Relaxed structures from a DFT study of Br on Se's site in As2Se3 (P21/c)

They can include metastable forms and reference structures, such as a clean host or a free molecule. Learned potentials proposed many of the starting structures, and made any amorphous part.

A periodic cell (As24BrSe35, charge +1), relaxed in r2SCAN+rVV10:
60
Lattice="0 9.9959 0 0.1042 0 12.0943 12.9675 0 0.0064" pbc="T T T"
As 3.68 6.697 0.146
As 8.068 6.712 0.115
As 12.49 6.684 0.277
Se 4.334 8.803 1.101
Se 8.753 8.773 1.128
Se 0.113 8.787 1.233
Se 1.926 2.02 1.473
Se 6.233 1.982 1.457
Se 10.597 1.965 1.468
Se 6.497 5.929 1.81
Se 2.259 5.923 1.933
Se 10.87 5.872 1.887
As 10.28 8.008 2.836
As 5.922 8.067 2.787
As 1.71 8.082 2.904
As 0.498 3.016 3.186
As 4.846 3.007 3.187
As 9.185 2.978 3.186
Se 4.239 0.902 4.197
Se 8.587 0.87 4.207
Se 12.911 0.899 4.213
Se 4.567 7.036 4.538
Se 8.844 7.021 4.578
Se 0.31 7.071 4.622
Se 2.065 3.817 4.85
Se 6.429 3.788 4.84
Se 10.72 3.787 4.87
As 2.73 1.781 5.905
As 7.075 1.753 5.914
As 11.398 1.757 5.929
As 10.241 8.244 6.134
As 1.79 8.258 6.171
As 5.962 8.259 6.153
Se 2.413 6.183 7.205
Se 6.504 6.18 7.227
Br 11.085 6.231 7.255
Se 4.146 3.006 7.497
Se 8.476 2.977 7.512
Se 12.792 2.997 7.52
Se 8.791 8.998 7.899
Se 4.475 9.14 7.89
Se 0.313 9.156 7.922
As 8.119 6.885 8.888
As 3.957 6.995 8.874
As 2.719 2.034 9.216
As 7.066 1.968 9.229
As 11.401 1.965 9.246
As 0.125 7.152 9.185
Se 10.807 4.073 10.249
Se 2.153 4.134 10.263
Se 6.491 4.076 10.253
Se 2.366 8.019 10.556
Se 6.783 7.958 10.603
Se 11.366 7.965 10.663
Se 4.283 1.207 10.873
Se 8.627 1.161 10.895
Se 12.975 1.203 10.926
As 4.952 3.226 11.959
As 9.302 3.197 11.96
As 0.63 3.252 11.97

A periodic cell (As24BrSe35, charge -1), relaxed in r2SCAN+rVV10:
60
Lattice="0 9.9959 0 0.1042 0 12.0943 12.9675 0 0.0064" pbc="T T T"
As 3.786 6.748 0.133
As 8.079 6.732 0.116
As 12.408 6.766 0.149
Se 8.725 8.8 1.13
Se 0.139 8.814 1.173
Se 4.435 8.795 1.181
Se 1.892 2.023 1.501
Se 6.287 2.01 1.488
Se 10.627 2.094 1.484
Se 6.568 5.891 1.84
Se 10.862 5.903 1.836
Se 2.264 5.902 1.851
As 10.238 8.012 2.847
As 1.69 8.023 2.851
As 6.023 8.01 2.863
As 0.436 3.026 3.206
As 4.904 3.007 3.233
As 9.218 3.235 3.154
Se 4.264 0.889 4.199
Se 12.784 0.895 4.183
Se 8.931 0.949 4.339
Se 4.621 6.996 4.576
Se 0.233 7.056 4.557
Se 8.813 7.1 4.576
Se 10.757 3.946 4.814
Se 6.516 3.727 4.878
Se 2.024 3.775 4.877
As 2.722 1.729 5.9
As 7.241 1.686 5.931
As 11.256 1.771 5.888
As 10.047 8.717 6.005
As 1.633 8.266 6.154
As 6.027 8.258 6.171
Se 2.301 6.217 7.204
Se 6.662 6.192 7.218
Br 11.115 6.009 7.397
Se 4.125 2.95 7.497
Se 12.861 2.873 7.494
Se 8.524 3.015 7.55
Se 0.069 9.097 7.831
Se 4.493 9.092 7.889
Se 8.662 9.149 7.858
As 8.221 6.932 8.894
As 3.89 6.973 8.872
As 12.651 7.002 8.972
As 11.431 1.949 9.201
As 2.726 1.966 9.246
As 7.092 2.012 9.262
Se 10.847 4.078 10.215
Se 2.18 4.082 10.264
Se 6.455 4.115 10.265
Se 6.782 7.931 10.59
Se 2.496 7.989 10.607
Se 11.154 7.99 10.61
Se 4.32 1.185 10.914
Se 8.618 1.226 10.947
Se 12.98 1.182 10.909
As 0.618 3.231 11.961
As 4.959 3.223 11.984
As 9.365 3.28 11.962

A periodic cell (As24BrSe35, atomic moments summing to 0.6 μB), relaxed in r2SCAN+rVV10:
60
Lattice="0 9.9959 0 0.1042 0 12.0943 12.9675 0 0.0064" pbc="T T T"
As 3.752 6.752 0.148
As 8.087 6.752 0.115
As 12.409 6.756 0.182
Se 8.72 8.815 1.148
Se 0.085 8.818 1.187
Se 4.409 8.805 1.175
Se 1.941 2.015 1.473
Se 6.286 1.994 1.479
Se 10.592 2.046 1.479
Se 6.566 5.913 1.829
Se 2.233 5.915 1.865
Se 10.857 5.925 1.867
As 5.986 8.027 2.842
As 10.268 8.047 2.837
As 1.643 8.034 2.867
As 0.533 3.043 3.185
As 4.878 3.022 3.186
As 9.203 3.153 3.169
Se 4.277 0.918 4.192
Se 12.869 0.945 4.194
Se 8.659 1.01 4.159
Se 0.219 7.048 4.588
Se 4.591 7.001 4.565
Se 8.879 7.082 4.595
Se 2.102 3.809 4.859
Se 6.431 3.805 4.865
Se 10.763 3.902 4.864
As 2.756 1.758 5.905
As 7.126 1.772 5.906
As 11.369 1.82 5.907
As 10.085 8.678 5.987
As 1.648 8.244 6.175
As 5.99 8.23 6.174
Se 2.309 6.195 7.228
Se 6.638 6.168 7.21
Br 11.135 5.99 7.397
Se 12.853 2.896 7.527
Se 4.163 2.974 7.509
Se 8.489 3.015 7.529
Se 0.089 9.066 7.868
Se 4.476 9.073 7.893
Se 8.741 9.116 7.897
As 8.217 6.937 8.867
As 3.889 6.963 8.901
As 12.672 6.979 8.996
As 2.773 1.957 9.244
As 7.088 1.975 9.242
As 11.416 1.953 9.246
Se 2.196 4.075 10.244
Se 6.499 4.088 10.245
Se 10.821 4.071 10.252
Se 2.484 7.999 10.618
Se 6.806 7.954 10.582
Se 11.151 7.962 10.616
Se 4.346 1.178 10.914
Se 8.647 1.18 10.907
Se 12.978 1.186 10.929
As 0.658 3.24 11.954
As 4.995 3.222 11.963
As 9.307 3.233 11.95

A periodic cell (As24BrSe35, charge +1), relaxed in r2SCAN+rVV10:
60
Lattice="0 9.9959 0 0.1042 0 12.0943 12.9675 0 0.0064" pbc="T T T"
As 3.766 6.718 0.148
As 8.115 6.747 0.16
As 12.421 6.712 0.167
Se 0.106 8.767 1.179
Se 4.404 8.777 1.179
Se 8.758 8.802 1.19
Se 2.048 2.001 1.423
Se 6.296 2.041 1.446
Se 10.536 2.06 1.466
Se 2.253 5.886 1.885
Se 6.586 5.915 1.877
Se 10.874 5.917 1.901
As 1.659 8.004 2.875
As 5.988 8.037 2.855
As 10.323 8.055 2.88
As 0.628 2.971 3.126
As 9.095 3.075 3.137
As 4.887 3.086 3.164
Br 12.936 0.845 4.139
Se 4.391 0.941 4.177
Se 8.564 0.949 4.157
Se 0.243 6.995 4.592
Se 4.601 7.043 4.6
Se 8.895 7.105 4.61
Se 6.442 3.885 4.846
Se 10.733 3.898 4.771
Se 2.099 3.74 4.861
As 7.036 1.791 5.846
As 2.848 1.71 5.901
As 10.803 2.07 6.228
As 1.656 8.204 6.199
As 6.004 8.256 6.203
As 10.347 8.265 6.21
Se 2.33 6.151 7.225
Se 6.681 6.215 7.246
Se 10.974 6.185 7.224
Se 4.218 2.971 7.481
Se 8.55 3.037 7.452
Se 12.556 3.021 7.557
Se 0.162 9.041 7.932
Se 4.466 9.056 7.92
Se 8.843 9.101 7.943
As 3.886 6.929 8.91
As 12.544 6.916 8.921
As 8.236 6.982 8.933
As 2.845 1.913 9.204
As 7.118 1.905 9.236
As 11.344 1.909 9.381
Se 2.224 4.028 10.192
Se 6.554 4.067 10.165
Se 10.777 4.064 10.29
Se 2.469 7.93 10.631
Se 11.139 7.932 10.644
Se 6.808 7.958 10.649
Se 4.451 1.176 10.861
Se 13.018 1.161 10.927
Se 8.618 1.173 10.95
As 0.721 3.227 11.926
As 5.032 3.259 11.904
As 9.221 3.27 11.974

A periodic cell (As24BrSe35, charge -1), relaxed in r2SCAN+rVV10:
60
Lattice="0 9.9959 0 0.1042 0 12.0943 12.9675 0 0.0064" pbc="T T T"
As 3.791 6.689 0.131
As 8.155 6.827 0.142
As 12.427 6.758 0.138
Se 4.356 8.737 1.224
Se 0.187 8.76 1.215
Se 8.793 8.887 1.176
Se 6.274 1.914 1.494
Se 10.561 2.194 1.531
Se 1.448 2.053 1.708
Se 2.227 5.755 1.752
Se 6.637 5.942 1.847
Se 10.876 5.983 1.851
As 10.377 8.128 2.845
As 1.693 7.836 2.903
As 6.003 8.044 2.858
As 4.812 2.894 3.207
As 8.976 3.156 3.174
As 0.39 3.481 3.466
Se 8.604 0.989 4.2
Se 4.35 0.798 4.283
Br 0.6 0.156 4.44
Se 0.332 6.721 4.616
Se 4.681 6.958 4.598
Se 8.912 7.239 4.576
Se 2.27 3.75 4.921
Se 6.319 3.793 4.894
Se 10.323 4.183 4.866
As 11.8 2.275 5.239
As 7.061 1.749 5.914
As 2.774 1.645 5.976
As 1.719 8.025 6.174
As 6.031 8.223 6.205
As 10.416 8.313 6.187
Se 6.764 6.186 7.239
Se 10.958 6.225 7.245
Se 12.885 3.078 7.343
Se 2.381 6.008 7.325
Se 8.444 2.978 7.531
Se 4.197 2.893 7.6
Se 0.236 8.996 7.87
Se 4.469 9 7.901
Se 8.871 9.125 7.906
As 3.93 6.88 8.935
As 12.577 6.926 8.921
As 8.293 7.013 8.923
As 11.41 2.02 9.025
As 2.728 1.93 9.295
As 7.063 1.944 9.262
Se 10.767 4.109 10.093
Se 6.414 4.031 10.286
Se 2.178 4.018 10.37
Se 2.5 7.915 10.622
Se 6.857 8.032 10.62
Se 11.187 8.006 10.608
Se 12.857 1.227 10.838
Se 8.701 1.218 10.902
Se 4.266 1.114 10.984
As 9.312 3.302 11.888
As 4.939 3.149 12.032
As 0.472 3.264 11.988

A periodic cell (As24BrSe35, atomic moments summing to 0.6 μB), relaxed in r2SCAN+rVV10:
60
Lattice="0 9.9959 0 0.1042 0 12.0943 12.9675 0 0.0064" pbc="T T T"
As 3.772 6.816 0.092
As 8.074 6.778 0.135
As 12.376 6.751 0.151
Se 0.074 8.775 1.226
Se 4.382 8.842 1.2
Se 8.722 8.813 1.211
Se 2.017 2.132 1.474
Se 6.297 2.068 1.452
Se 10.639 2.062 1.47
Se 2.233 5.86 1.787
Se 6.539 5.928 1.837
Se 10.831 5.899 1.852
As 1.625 7.923 2.881
As 5.955 8.036 2.853
As 10.277 8.008 2.885
As 0.711 3.418 3.056
As 4.896 3.077 3.186
As 9.232 3.06 3.186
Se 4.332 0.931 4.154
Se 8.663 0.939 4.193
Br 12.771 0.632 4.46
Se 0.221 6.898 4.595
Se 4.571 7.01 4.583
Se 8.868 7.001 4.601
Se 10.863 3.817 4.824
Se 2.165 3.815 4.873
Se 6.47 3.834 4.865
As 2.815 1.707 5.88
As 7.126 1.776 5.897
As 11.253 1.82 6.034
As 1.591 8.188 6.174
As 5.959 8.249 6.179
As 10.308 8.189 6.201
Se 6.607 6.209 7.249
Se 10.93 6.137 7.266
Se 2.278 6.168 7.26
Se 4.211 2.956 7.459
Se 8.531 2.999 7.508
Se 12.785 2.961 7.539
Se 0.084 9.039 7.893
Se 4.411 9.11 7.853
Se 8.803 9.082 7.906
As 12.501 6.93 8.932
As 3.843 6.998 8.899
As 8.181 6.977 8.914
As 2.818 1.964 9.2
As 7.118 1.967 9.237
As 11.441 1.934 9.306
Se 2.229 4.095 10.163
Se 6.536 4.095 10.217
Se 10.831 4.069 10.249
Se 2.439 8.014 10.617
Se 6.791 8.016 10.627
Se 11.097 7.978 10.639
Se 4.383 1.205 10.886
Se 8.662 1.197 10.93
Se 13.05 1.194 10.946
As 0.728 3.281 11.92
As 4.993 3.271 11.931
As 9.314 3.255 11.974

A periodic cell (As24BrSe35, charge +1), relaxed in r2SCAN+rVV10:
60
Lattice="0 9.9959 0 0.1042 0 12.0943 12.9675 0 0.0064" pbc="T T T"
As 3.817 6.66 0.112
As 8.089 6.782 0.137
As 12.497 6.743 0.164
Se 0.274 8.812 1.163
Se 4.272 8.773 1.218
Se 8.738 8.84 1.176
Se 1.9 2.026 1.464
Se 6.247 2.002 1.462
Se 10.575 2.028 1.479
Se 10.916 5.97 1.848
Se 2.338 5.855 1.873
Se 6.565 5.954 1.857
As 1.975 8.095 2.701
As 5.977 8.06 2.861
As 10.302 8.077 2.853
As 0.472 3.016 3.179
As 4.83 3.003 3.179
As 9.163 3.05 3.193
Se 4.23 0.89 4.193
Se 8.576 0.932 4.195
Se 12.867 0.904 4.191
Br 0.372 7.035 4.583
Se 4.614 6.992 4.577
Se 8.902 7.062 4.58
Se 2.057 3.804 4.836
Se 6.374 3.802 4.859
Se 10.719 3.834 4.87
As 2.693 1.767 5.89
As 7.066 1.768 5.913
As 11.381 1.782 5.914
As 5.987 8.222 6.189
As 10.294 8.265 6.205
As 1.961 8.317 6.384
Se 2.382 6.103 7.203
Se 6.638 6.177 7.236
Se 10.97 6.22 7.25
Se 4.115 2.953 7.502
Se 8.462 2.999 7.511
Se 12.793 2.995 7.517
Se 4.309 9 7.861
Se 0.295 9.077 7.948
Se 8.774 9.105 7.912
As 3.92 6.828 8.921
As 12.592 6.935 8.898
As 8.199 6.982 8.913
As 2.711 1.962 9.238
As 7.072 1.972 9.233
As 11.377 1.98 9.229
Se 2.135 4.08 10.233
Se 6.463 4.077 10.24
Se 10.808 4.093 10.242
Se 2.494 7.865 10.617
Se 6.778 8.005 10.624
Se 11.222 7.966 10.639
Se 4.282 1.182 10.909
Se 8.637 1.208 10.911
Se 12.929 1.193 10.918
As 0.6 3.244 11.951
As 4.95 3.224 11.954
As 9.29 3.256 11.963

A periodic cell (As24BrSe35, charge -1), relaxed in r2SCAN+rVV10:
60
Lattice="0 9.9959 0 0.1042 0 12.0943 12.9675 0 0.0064" pbc="T T T"
As 3.644 6.658 0.124
As 12.423 6.735 0.126
As 8.015 6.815 0.082
Se 4.194 8.73 1.228
Se 0.116 8.759 1.23
Se 8.687 8.841 1.169
Se 1.964 1.988 1.504
Se 6.259 2.003 1.49
Se 10.598 1.984 1.492
Se 10.762 5.91 1.729
Se 6.547 5.932 1.82
Se 2.146 5.757 1.942
As 5.894 8.039 2.804
As 10.263 8.009 2.809
As 1.641 7.895 2.89
As 0.576 3.038 3.22
As 9.208 3.027 3.206
As 4.843 3.07 3.179
Se 4.317 0.946 4.219
Se 8.585 0.925 4.224
Se 12.986 0.902 4.293
Br 0.049 6.904 4.524
Se 4.551 7.006 4.561
Se 8.868 7.059 4.581
Se 2.148 3.871 4.82
Se 6.435 3.859 4.832
Se 10.762 3.803 4.888
As 2.804 1.778 5.932
As 7.055 1.815 5.914
As 11.451 1.762 5.948
As 5.871 8.337 6.107
As 10.294 8.269 6.173
As 2.127 8.448 6.428
Se 6.482 6.303 7.235
Se 2.389 6.162 7.316
Se 10.979 6.261 7.266
Se 8.48 3.03 7.506
Se 12.838 3.017 7.543
Se 4.183 3.072 7.502
Se 4.123 9.338 7.528
Se 8.752 9.13 7.866
Se 0.327 9.177 7.949
As 8.092 7.03 8.873
As 12.661 7.009 8.862
As 3.901 6.659 9.056
As 7.106 1.971 9.221
As 2.796 2.063 9.235
As 11.449 1.972 9.26
Se 2.214 4.144 10.332
Se 6.514 4.064 10.255
Se 10.842 4.077 10.278
Se 2.452 7.857 10.618
Se 6.656 8.008 10.595
Se 11.203 7.989 10.584
Se 4.333 1.161 10.887
Se 8.682 1.173 10.877
Se 12.997 1.155 10.922
As 0.667 3.196 12.005
As 4.978 3.196 11.955
As 9.311 3.207 11.972

A periodic cell (As24BrSe35, atomic moments summing to 0.5 μB), relaxed in r2SCAN+rVV10:
60
Lattice="0 9.9959 0 0.1042 0 12.0943 12.9675 0 0.0064" pbc="T T T"
As 12.389 6.747 0.125
As 8.033 6.807 0.112
As 3.709 6.667 0.151
Se 0.11 8.784 1.201
Se 4.226 8.763 1.221
Se 8.676 8.848 1.181
Se 1.96 1.985 1.489
Se 6.28 1.991 1.475
Se 10.602 2.009 1.483
Se 10.773 5.935 1.768
Se 6.536 5.95 1.84
Se 2.195 5.818 1.882
As 1.693 7.978 2.818
As 10.252 8.038 2.829
As 5.907 8.054 2.832
As 0.56 3.008 3.208
As 4.87 3.039 3.175
As 9.215 3.048 3.201
Se 4.3 0.931 4.212
Se 8.607 0.944 4.213
Se 12.955 0.895 4.251
Br 0.16 6.91 4.486
Se 4.546 7.005 4.564
Se 8.865 7.062 4.588
Se 2.135 3.845 4.833
Se 6.432 3.845 4.843
Se 10.782 3.829 4.867
As 2.792 1.799 5.923
As 7.08 1.804 5.913
As 11.439 1.786 5.932
As 5.864 8.296 6.151
As 10.28 8.274 6.187
As 2.086 8.446 6.462
Se 6.507 6.259 7.249
Se 10.974 6.251 7.244
Se 2.289 6.15 7.265
Se 4.183 3.047 7.513
Se 8.493 3.029 7.503
Se 12.833 3.026 7.528
Se 4.123 9.178 7.677
Se 8.754 9.122 7.891
Se 0.301 9.171 7.969
As 8.116 7.012 8.887
As 12.598 7.009 8.881
As 3.814 6.639 9.014
As 2.787 2.008 9.226
As 7.119 1.982 9.225
As 11.439 1.991 9.247
Se 2.2 4.093 10.293
Se 6.517 4.072 10.256
Se 10.849 4.098 10.262
Se 2.434 7.833 10.638
Se 6.709 8.017 10.608
Se 11.146 7.997 10.596
Se 4.344 1.165 10.882
Se 8.692 1.194 10.889
Se 12.991 1.175 10.915
As 0.662 3.204 11.992
As 4.99 3.198 11.957
As 9.32 3.237 11.963

A periodic cell (As24BrSe35, charge +1), relaxed in r2SCAN+rVV10:
60
Lattice="0 9.9959 0 0.1042 0 12.0943 12.9675 0 0.0064" pbc="T T T"
As 3.901 6.866 0.064
As 12.397 6.714 0.187
As 8.083 6.767 0.172
Se 0.138 8.75 1.226
Se 8.727 8.831 1.198
Se 4.372 8.859 1.237
Se 6.304 2.105 1.409
Se 10.613 2.081 1.438
Se 1.971 2.264 1.457
Se 10.829 5.937 1.883
Se 6.544 5.957 1.886
Se 2.489 5.928 2.048
As 0.949 3.896 2.856
As 6.01 8.079 2.894
As 10.274 8.061 2.897
As 1.615 8.015 2.97
As 4.912 3.075 3.17
As 9.232 3.091 3.165
Se 4.358 0.927 4.12
Se 8.635 0.962 4.139
Br 12.821 0.753 4.312
Se 0.225 6.929 4.639
Se 8.879 7.042 4.619
Se 4.627 7.09 4.631
Se 10.918 3.805 4.77
Se 6.457 3.846 4.86
Se 2.196 3.869 4.886
As 2.78 1.694 5.792
As 7.124 1.778 5.866
As 11.288 1.782 5.944
As 1.615 8.212 6.216
As 10.317 8.216 6.234
As 6.04 8.288 6.232
Se 10.947 6.138 7.257
Se 2.32 6.185 7.264
Se 6.65 6.209 7.252
Se 4.128 2.899 7.44
Se 12.79 2.902 7.501
Se 8.543 2.981 7.48
Se 0.115 9.034 7.944
Se 4.481 9.105 7.919
Se 8.835 9.069 7.97
As 8.2 6.949 8.945
As 12.513 6.907 8.935
As 3.913 6.972 8.888
As 2.738 1.909 9.19
As 7.109 1.957 9.193
As 11.407 1.884 9.25
Se 2.116 4.057 10.103
Se 10.836 4.032 10.191
Se 6.505 4.085 10.16
Se 2.513 7.994 10.631
Se 11.126 7.927 10.675
Se 6.779 7.988 10.656
Se 12.987 1.143 10.945
Se 4.328 1.214 10.886
Se 8.643 1.195 10.899
As 0.597 3.277 11.833
As 4.983 3.288 11.892
As 9.297 3.256 11.928

A periodic cell (As24BrSe35, charge -1), relaxed in r2SCAN+rVV10:
60
Lattice="0 9.9959 0 0.1042 0 12.0943 12.9675 0 0.0064" pbc="T T T"
As 3.894 6.632 0.098
As 12.493 6.674 0.087
As 8.207 6.78 0.105
Se 0.321 8.702 1.068
Se 4.475 8.733 1.112
Se 8.859 8.858 1.11
Se 2.022 2.046 1.417
Se 6.097 1.975 1.498
Se 10.466 2.177 1.55
Se 2.377 5.73 1.779
Se 6.718 5.927 1.841
Se 10.964 5.948 1.842
As 1.834 7.854 2.769
As 6.081 8.052 2.789
As 10.443 8.115 2.782
As 4.668 2.958 3.209
As 8.913 3.095 3.215
As 12.931 2.629 3.927
Br 0.34 0.259 4.124
Se 4.205 0.822 4.223
Se 8.535 0.957 4.24
Se 0.395 6.864 4.512
Se 4.73 7.008 4.537
Se 8.977 7.241 4.52
Se 6.256 3.781 4.88
Se 10.227 4.165 4.946
Se 1.903 3.584 4.976
As 6.988 1.763 5.95
As 11.39 2.243 5.863
As 2.771 1.614 6.022
As 1.802 8.078 6.14
As 6.1 8.244 6.159
As 10.445 8.32 6.18
Se 2.464 6.032 7.178
Se 6.834 6.189 7.156
Se 11.042 6.214 7.18
Se 4.187 2.9 7.516
Se 8.333 3.012 7.56
Se 12.707 3.19 7.64
Se 0.326 9.001 7.856
Se 4.553 8.992 7.88
Se 8.921 9.127 7.902
As 4.014 6.841 8.855
As 12.642 6.908 8.864
As 8.346 6.981 8.872
As 2.708 1.934 9.231
As 6.935 1.967 9.287
As 11.287 2.079 9.304
Se 2.234 4.057 10.232
Se 6.321 4.054 10.292
Se 10.637 4.162 10.331
Se 2.585 7.824 10.566
Se 6.89 7.962 10.575
Se 11.267 7.968 10.574
Se 4.286 1.062 10.836
Se 12.871 1.279 10.937
Se 8.546 1.216 10.952
As 4.71 3.108 11.985
As 9.109 3.283 12.005
As 0.738 3.25 12.09

A periodic cell (As48BrSe71, charge +1), relaxed in r2SCAN+rVV10:
120
Lattice="0.1042 9.9959 12.0943 -0.1042 9.9959 -12.0943 -12.9675 9.9959 -0.0064" pbc="T T T"
Se -2.495 12.024 -10.671
Se -6.447 15.915 -10.257
As -11.352 18.003 -9.262
As -3.916 13.04 -8.984
Br -0.13 10.811 -7.972
Se -4.456 10.935 -7.938
Se -12.759 17.001 -7.529
Se -8.434 17.019 -7.526
Se -6.614 13.842 -7.259
Se -2.268 13.878 -7.345
As -5.99 11.773 -6.239
As -10.249 21.709 -6.184
As -2.696 8.253 -5.925
As -2.223 12.077 -5.856
As -11.364 18.231 -5.926
As -7.042 18.255 -5.928
Se -2.066 6.206 -4.867
Se -10.714 16.186 -4.874
Se -6.39 16.212 -4.866
Se -2.082 16.193 -4.887
Se -8.887 12.99 -4.61
Se -4.514 13.05 -4.648
Se -8.893 22.981 -4.603
Se -0.511 13.061 -4.512
Se -4.219 9.111 -4.208
Se -12.876 19.092 -4.211
Se -8.555 19.088 -4.2
Se -4.224 19.103 -4.194
As -4.809 6.997 -3.199
As -0.488 6.984 -3.199
As -9.144 16.97 -3.206
As -4.814 16.988 -3.198
As -0.501 16.954 -3.213
As -10.257 11.956 -2.88
As -10.303 21.975 -2.875
As -5.982 21.968 -2.876
As -5.966 11.951 -2.834
As -1.719 11.928 -2.694
Se -2.224 4.093 -1.883
Se -10.858 14.069 -1.884
Se -6.506 14.106 -1.885
Se -10.904 24.091 -1.884
Se -2.307 14.069 -1.772
Se -6.228 7.995 -1.479
Se -1.889 7.992 -1.465
Se -10.549 17.972 -1.475
Se -6.222 17.986 -1.47
Se -1.895 17.968 -1.482
Se -0.073 1.184 -1.197
Se -8.617 11.2 -1.247
Se -0.046 11.185 -1.151
Se -8.743 21.192 -1.204
Se -4.414 21.196 -1.204
Se -4.453 11.177 -1.145
As -3.768 3.269 -0.188
As -12.377 13.235 -0.177
As -8.04 13.261 -0.163
As -8.092 23.255 -0.163
As -3.82 13.242 -0.057
As -12.373 23.247 -0.126
As -4.827 6.767 0.121
As -0.502 6.752 0.133
As -9.148 16.745 0.122
As -0.499 16.728 0.113
As -4.816 16.757 0.123
As -9.146 26.744 0.112
Se -8.508 8.805 1.163
Se -4.181 8.815 1.177
Se -12.818 18.789 1.183
Se -8.507 18.795 1.172
Se -4.16 18.804 1.17
Se -12.815 28.769 1.152
Se -10.923 12.02 1.4
Se -6.697 22.024 1.44
Se -6.68 12.031 1.464
Se -2.38 12.009 1.487
Se -10.975 22.007 1.461
Se -2.046 5.916 1.844
Se -6.325 15.91 1.847
Se -2.014 15.898 1.844
Se -10.654 25.886 1.833
Se -10.654 15.891 1.854
As -6.933 8.035 2.836
As -2.612 8.039 2.849
As -6.926 18.024 2.839
As -2.589 18.017 2.84
As -11.247 18.006 2.852
As -12.36 12.946 3.115
As -3.76 13.03 3.224
As -8.072 13.056 3.195
As -12.399 23.017 3.18
As -8.098 23.037 3.171
Se -8.657 10.918 4.164
Se -4.352 10.908 4.204
Se -0.014 10.901 4.182
Se -8.628 20.915 4.193
Se -4.039 7.066 4.574
Se -12.662 17 4.57
Se -8.32 17.012 4.57
Se -3.996 17.023 4.574
Se -10.916 13.735 4.864
Se -6.503 13.814 4.868
Se -2.167 13.801 4.871
Se -10.83 23.799 4.85
As -1.523 11.744 5.909
As -5.864 11.754 5.916
As -10.183 21.746 5.893
As -2.619 8.263 6.171
As -11.26 18.229 6.165
As -6.929 18.244 6.169
Se -10.604 16.177 7.206
Se -6.264 16.202 7.22
Se -4.462 12.984 7.507
Se -0.121 12.969 7.508
Se -12.766 19.073 7.89
Se -8.459 19.08 7.881
As -9.034 16.961 8.882
As -1.537 11.963 9.225
Se -6.472 14.092 10.211
Se -10.442 17.973 10.605

A periodic cell (As48BrSe71, charge -1), relaxed in r2SCAN+rVV10:
120
Lattice="0.1042 9.9959 12.0943 -0.1042 9.9959 -12.0943 -12.9675 9.9959 -0.0064" pbc="T T T"
Se -2.569 12.145 -10.531
Se -6.456 15.9 -10.269
As -11.37 17.79 -9.219
As -4.157 13.085 -8.897
Se -4.552 10.918 -7.887
Br -12.412 20.123 -7.703
Se -12.746 16.662 -7.535
Se -8.422 16.943 -7.513
Se -6.808 13.751 -7.199
Se -2.805 14.125 -7.22
As -1.266 12.258 -6.899
As -6.083 11.699 -6.182
As -10.269 21.709 -6.191
As -2.677 8.192 -5.935
As -11.379 17.968 -5.95
As -7.083 18.224 -5.907
Se -6.364 16.184 -4.873
Se -2.104 16.257 -4.906
Se -2.123 6.131 -4.849
Se -0.199 13.103 -4.827
Se -10.759 15.951 -4.764
Se -4.684 12.949 -4.604
Se -9.024 12.86 -4.501
Se -12.886 18.946 -4.279
Se -4.224 9.072 -4.248
Se -8.663 18.996 -4.225
Se -4.26 19.13 -4.167
As -0.529 6.899 -3.185
As -4.829 6.975 -3.214
As -1.667 12.011 -3.155
As -9.187 16.873 -3.191
As -4.815 16.99 -3.196
As -0.509 16.987 -3.228
As -6.052 11.931 -2.865
As -10.303 21.973 -2.93
As -6.035 21.956 -2.849
As -10.451 11.926 -2.733
Se -2.253 14.079 -2.024
Se -2.388 4.096 -1.868
Se -6.673 14.039 -1.864
Se -10.91 24.063 -1.89
Se -10.997 14.044 -1.701
Se -6.252 7.997 -1.503
Se -1.941 7.989 -1.507
Se -10.582 17.93 -1.483
Se -6.234 17.981 -1.47
Se -1.89 17.981 -1.478
Se -0.155 11.188 -1.412
Se -4.384 11.189 -1.273
Se -8.796 21.144 -1.219
Se -0.269 1.22 -1.064
Se -8.855 11.141 -1.094
Se -4.478 21.19 -1.146
As -3.739 13.245 -0.258
As -12.491 23.186 -0.241
As -3.867 3.272 -0.112
As -8.13 13.189 -0.104
As -8.176 23.183 -0.134
As -12.652 13.298 -0.028
As -4.848 6.786 0.109
As -0.585 6.781 0.131
As -9.183 16.735 0.13
As -0.489 16.708 0.096
As -4.819 16.762 0.12
As -9.188 26.676 0.094
Se -4.252 8.863 1.136
Se -12.839 18.841 1.122
Se -8.619 8.73 1.202
Se -8.507 18.792 1.161
Se -4.137 18.793 1.194
Se -12.805 28.7 1.222
Se -6.656 11.967 1.432
Se -2.381 12.026 1.397
Se -11.142 21.935 1.402
Se -6.805 21.945 1.481
Se -10.712 25.699 1.717
Se -11.531 12.126 1.777
Se -10.718 15.92 1.837
Se -6.336 15.904 1.832
Se -2.038 15.851 1.795
Se -2.094 5.999 1.865
As -6.988 8.006 2.83
As -2.665 8.146 2.814
As -6.935 18.015 2.834
As -2.565 17.959 2.849
As -11.283 18.055 2.81
As -3.786 13.048 3.14
As -8.084 12.955 3.156
As -8.243 22.937 3.201
As -12.48 22.985 3.173
As -12.605 13.54 3.486
Se -8.605 10.859 4.204
Se -4.374 10.933 4.151
Se -0.129 10.883 4.188
Se -8.777 20.816 4.222
Se -4.105 7.23 4.563
Se -8.346 17.004 4.557
Se -4.004 16.979 4.56
Se -12.692 17.076 4.564
Se -6.538 13.816 4.822
Se -2.237 13.811 4.842
Se -10.695 13.831 4.888
Se -10.907 23.722 4.875
As -5.903 11.766 5.882
As -1.62 11.758 5.918
As -10.295 21.662 5.948
As -2.648 8.341 6.178
As -6.946 18.225 6.165
As -11.277 18.279 6.163
Se -10.629 16.218 7.197
Se -6.293 16.174 7.213
Se -8.73 12.982 7.502
Se -4.528 12.992 7.519
Se -0.227 12.959 7.55
Se -12.78 19.119 7.9
Se -8.451 19.079 7.889
As -9.06 16.963 8.875
As -1.665 11.959 9.274
Se -6.541 14.063 10.263
Se -10.473 17.95 10.605
